Tetragonal Pb2CrMoO8 from first principles

Pb2CrMoO8 was built from CaCrO4 (I41/amd) by replacing 50% of the Cr by Mo in an ordered pattern, then replacing Ca by Pb.

Structure relaxed by r2SCAN in the program VASP. Relaxed separately: PBE (VASP) and the machine-learned potential MACE-MPA-0.

Computing times, on virtual CPUs of a shared server
Method | k-points | One run
r2SCAN (VASP) | 5×5×5 | not given
r2SCAN (GPAW) | 5×5×5 | 15 min on 8 CPUs
PBE (VASP) | 5×5×5 | not given
MS2 (GPAW) | 5×5×5 | 15 min on 8 CPUs
MACE-MPA-0 | n/a | under 1 s on 1 CPU
One run is the wall time to compute the 12-atom cell from scratch, at fixed geometry with those k-points, plus any analysis of its bands, orbitals and charges, which differs between methods.

The properties listed below are for a state without spin. Of similar compositions that were left so, about one in seven turned out to have a magnetic state that lies lower, so the missing moment may come from the set-up. Spin-orbit coupling is left out of the properties listed below, though the crystal holds Pb.

The crystal is tetragonal (I-4m2). Its primitive cell in POSCAR format:
Pb2CrMoO8
1.0
3.8267 -3.8267 3.3696
-3.8267 3.8267 3.3696
-3.8267 -3.8267 -3.3696
O Pb Mo Cr
8 2 1 1
Direct
0.227 0.8998 0.3272
0.6637 0.8448 0.1811
0.6637 0.4826 0.8189
0.5726 0.8998 0.6728
0.1002 0.4274 0.3272
0.5174 0.3363 0.1811
0.1552 0.3363 0.8189
0.1002 0.773 0.6728
0.75 0.25 0.5
0 0 0
0.5 0.5 0
0.25 0.75 0.5

Cr has 4 O at 1.66 Å; Mo has 4 O at 1.77 Å; Pb has 8 O at 2.51 to 2.71 Å.

At 0 K, MACE-MPA-0 finds it unstable against strain.

Property | r2SCAN | PBE | MACE-MPA-0
Band gap (eV) | 2.12 | 2.22 | n/a
Formation energy (eV/atom) | −1.839 | −1.783 | n/a
Volume per atom (Å³) | 16.45 | 17.03 | 17.45
Harmonic-mean hole mass (m_e) | 0.60 | 0.68 | n/a

In r2SCAN the gap is nearly direct; the valence edge is mainly O p and Pb s; the conduction edge is mainly Cr d.